Relaxed structures: Nb6WRh

In Nb6WRh, one Rh atom in 4 was replaced by Ni or Pt. All runs used one cell of 32 atoms, in which the atoms and the lattice relaxed.

Nb6WRh (I4/mmm), relaxed in HSE06:
{"group": "I4/mmm", "cell": {"a": 4.563, "c": 13.042}, "sites": [["Nb", "4e", 0, 0, 0.247], ["Nb", "8g", 0, 0.5, 0.1226], ["Rh", "2b", 0, 0, 0.5], ["W", "2a", 0, 0, 0]]}

Nb6WRh (I4/mmm), relaxed in HSE12s:
{"group": "I4/mmm", "cell": {"a": 4.557, "c": 13.049}, "sites": [["Nb", "4e", 0, 0, 0.247], ["Nb", "8g", 0, 0.5, 0.1224], ["Rh", "2b", 0, 0, 0.5], ["W", "2a", 0, 0, 0]]}

Ni substituting for Rh in Nb6WRh (I4/mmm), 1 in 4, relaxed in r2SCAN:
{"group": "I4/mmm", "cell": {"a": 6.478, "c": 26.092}, "sites": [["Nb", "4e", 0, 0, 0.126], ["Nb", "4e", 0, 0, 0.3738], ["Nb", "8g", 0, 0.5, 0.1233], ["Nb", "16m", 0.2491, 0.2491, 0.0607], ["Nb", "16m", 0.25, 0.25, 0.1885], ["Ni", "2a", 0, 0, 0], ["Rh", "2b", 0, 0, 0.5], ["Rh", "4d", 0, 0.5, 0.25], ["W", "4c", 0, 0.5, 0], ["W", "4e", 0, 0, 0.2499]]}

Ni substituting for Rh in Nb6WRh (I4/mmm), 1 in 4, relaxed in PBEsol:
{"group": "I4/mmm", "cell": {"a": 6.433, "c": 25.832}, "sites": [["Nb", "4e", 0, 0, 0.126], ["Nb", "4e", 0, 0, 0.374], ["Nb", "8g", 0, 0.5, 0.1234], ["Nb", "16m", 0.249, 0.249, 0.0608], ["Nb", "16m", 0.25, 0.25, 0.1884], ["Ni", "2a", 0, 0, 0], ["Rh", "2b", 0, 0, 0.5], ["Rh", "4d", 0, 0.5, 0.25], ["W", "4c", 0, 0.5, 0], ["W", "4e", 0, 0, 0.2499]]}

Ni substituting for Rh in Nb6WRh (I4/mmm), 1 in 4, relaxed in HSE06:
{"group": "I4/mmm", "cell": {"a": 6.446, "c": 26.06}, "sites": [["Nb", "4e", 0, 0, 0.1263], ["Nb", "4e", 0, 0, 0.3737], ["Nb", "8g", 0, 0.5, 0.1233], ["Nb", "16m", 0.2494, 0.2494, 0.0606], ["Nb", "16m", 0.25, 0.25, 0.3114], ["Ni", "2a", 0, 0, 0], ["Rh", "2b", 0, 0, 0.5], ["Rh", "4d", 0, 0.5, 0.25], ["W", "4c", 0, 0.5, 0], ["W", "4e", 0, 0, 0.2499]]}

Ni substituting for Rh in Nb6WRh (I4/mmm), 1 in 4, relaxed in HSE12s:
{"group": "I4/mmm", "cell": {"a": 6.436, "c": 26.082}, "sites": [["Nb", "4e", 0, 0, 0.1265], ["Nb", "4e", 0, 0, 0.3736], ["Nb", "8g", 0, 0.5, 0.1233], ["Nb", "16m", 0.2494, 0.2494, 0.0605], ["Nb", "16m", 0.25, 0.25, 0.3113], ["Ni", "2a", 0, 0, 0], ["Rh", "2b", 0, 0, 0.5], ["Rh", "4d", 0, 0.5, 0.25], ["W", "4c", 0, 0.5, 0], ["W", "4e", 0, 0, 0.25]]}

Pt substituting for Rh in Nb6WRh (I4/mmm), 1 in 4, relaxed in r2SCAN:
{"group": "I4/mmm", "cell": {"a": 6.493, "c": 26.128}, "sites": [["Nb", "4e", 0, 0, 0.1261], ["Nb", "4e", 0, 0, 0.373], ["Nb", "8g", 0, 0.5, 0.1237], ["Nb", "16m", 0.2483, 0.2483, 0.4384], ["Nb", "16m", 0.2498, 0.2498, 0.1887], ["Pt", "2a", 0, 0, 0], ["Rh", "2b", 0, 0, 0.5], ["Rh", "4d", 0, 0.5, 0.25], ["W", "4c", 0, 0.5, 0], ["W", "4e", 0, 0, 0.2498]]}

Pt substituting for Rh in Nb6WRh (I4/mmm), 1 in 4, relaxed in PBEsol:
{"group": "I4/mmm", "cell": {"a": 6.448, "c": 25.876}, "sites": [["Nb", "4e", 0, 0, 0.126], ["Nb", "4e", 0, 0, 0.373], ["Nb", "8g", 0, 0.5, 0.1238], ["Nb", "16m", 0.2483, 0.2483, 0.4382], ["Nb", "16m", 0.2498, 0.2498, 0.1886], ["Pt", "2a", 0, 0, 0], ["Rh", "2b", 0, 0, 0.5], ["Rh", "4d", 0, 0.5, 0.25], ["W", "4c", 0, 0.5, 0], ["W", "4e", 0, 0, 0.2498]]}

Pt substituting for Rh in Nb6WRh (I4/mmm), 1 in 4, relaxed in HSE06:
{"group": "I4/mmm", "cell": {"a": 6.46, "c": 26.099}, "sites": [["Nb", "4e", 0, 0, 0.1262], ["Nb", "4e", 0, 0, 0.3729], ["Nb", "8g", 0, 0.5, 0.1237], ["Nb", "16m", 0.2481, 0.2481, 0.4383], ["Nb", "16m", 0.2498, 0.2498, 0.1887], ["Pt", "2a", 0, 0, 0], ["Rh", "2b", 0, 0, 0.5], ["Rh", "4d", 0, 0.5, 0.25], ["W", "4c", 0, 0.5, 0], ["W", "4e", 0, 0, 0.2498]]}

Pt substituting for Rh in Nb6WRh (I4/mmm), 1 in 4, relaxed in HSE12s:
{"group": "I4/mmm", "cell": {"a": 6.452, "c": 26.111}, "sites": [["Nb", "4e", 0, 0, 0.1263], ["Nb", "4e", 0, 0, 0.3729], ["Nb", "8g", 0, 0.5, 0.1237], ["Nb", "16m", 0.248, 0.248, 0.4384], ["Nb", "16m", 0.2498, 0.2498, 0.1888], ["Pt", "2a", 0, 0, 0], ["Rh", "2b", 0, 0, 0.5], ["Rh", "4d", 0, 0.5, 0.25], ["W", "4c", 0, 0.5, 0], ["W", "4e", 0, 0, 0.2498]]}
